Relaxed structures: Ba2TiRuO6

The Ti and Ru atoms of Ba2TiRuO6 were arranged in different patterns on the sites that they share. All patterns used one cell of 20 atoms with 4 of these sites, and the atoms and the lattice relaxed.

Ba2TiRuO6 (I4/mmm), spin-polarized, relaxed in r2SCAN:
{"group": "I4/mmm", "cell": {"a": 5.655, "c": 7.988}, "sites": [["Ba", "4d", 0, 0.5, 0.25], ["O", "4e", 0, 0, 0.2487], ["O", "8h", 0.2485, 0.2485, 0], ["Ru", "2b", 0, 0, 0.5], ["Ti", "2a", 0, 0, 0]]}

Ba2TiRuO6 (I4/mmm), spin-polarized, relaxed in PBEsol:
{"group": "I4/mmm", "cell": {"a": 5.614, "c": 7.932}, "sites": [["Ba", "4d", 0, 0.5, 0.25], ["O", "4e", 0, 0, 0.2489], ["O", "8h", 0.2488, 0.2488, 0], ["Ru", "2b", 0, 0, 0.5], ["Ti", "2a", 0, 0, 0]]}

Ba2TiRuO6 (P4/mmm), P4/mmm order with 67% unlike pairs, relaxed in r2SCAN:
{"group": "P4/mmm", "cell": {"a": 5.683, "c": 3.937}, "sites": [["Ba", "2e", 0, 0.5, 0.5], ["O", "1b", 0, 0, 0.5], ["O", "1d", 0.5, 0.5, 0.5], ["O", "4j", 0.2528, 0.2528, 0], ["Ru", "1a", 0, 0, 0], ["Ti", "1c", 0.5, 0.5, 0]]}

Ba2TiRuO6 (P4/mmm), P4/mmm order with 67% unlike pairs, relaxed in PBEsol:
{"group": "P4/mmm", "cell": {"a": 5.637, "c": 3.915}, "sites": [["Ba", "2f", 0, 0.5, 0], ["O", "1a", 0, 0, 0], ["O", "1c", 0.5, 0.5, 0], ["O", "4k", 0.2522, 0.2522, 0.5], ["Ru", "1b", 0, 0, 0.5], ["Ti", "1d", 0.5, 0.5, 0.5]]}

Ba2TiRuO6 (P4/mmm), P4/mmm order with 33% unlike pairs, relaxed in r2SCAN:
{"group": "P4/mmm", "cell": {"a": 3.977, "c": 8.043}, "sites": [["Ba", "2g", 0, 0, 0.2512], ["O", "2e", 0, 0.5, 0.5], ["O", "2f", 0, 0.5, 0], ["O", "2h", 0.5, 0.5, 0.2542], ["Ru", "1c", 0.5, 0.5, 0], ["Ti", "1d", 0.5, 0.5, 0.5]]}

Ba2TiRuO6 (P4/mmm), P4/mmm order with 33% unlike pairs, relaxed in PBEsol:
{"group": "P4/mmm", "cell": {"a": 3.952, "c": 7.976}, "sites": [["Ba", "2g", 0, 0, 0.2487], ["O", "2e", 0, 0.5, 0.5], ["O", "2f", 0, 0.5, 0], ["O", "2h", 0.5, 0.5, 0.2465], ["Ru", "1d", 0.5, 0.5, 0.5], ["Ti", "1c", 0.5, 0.5, 0]]}
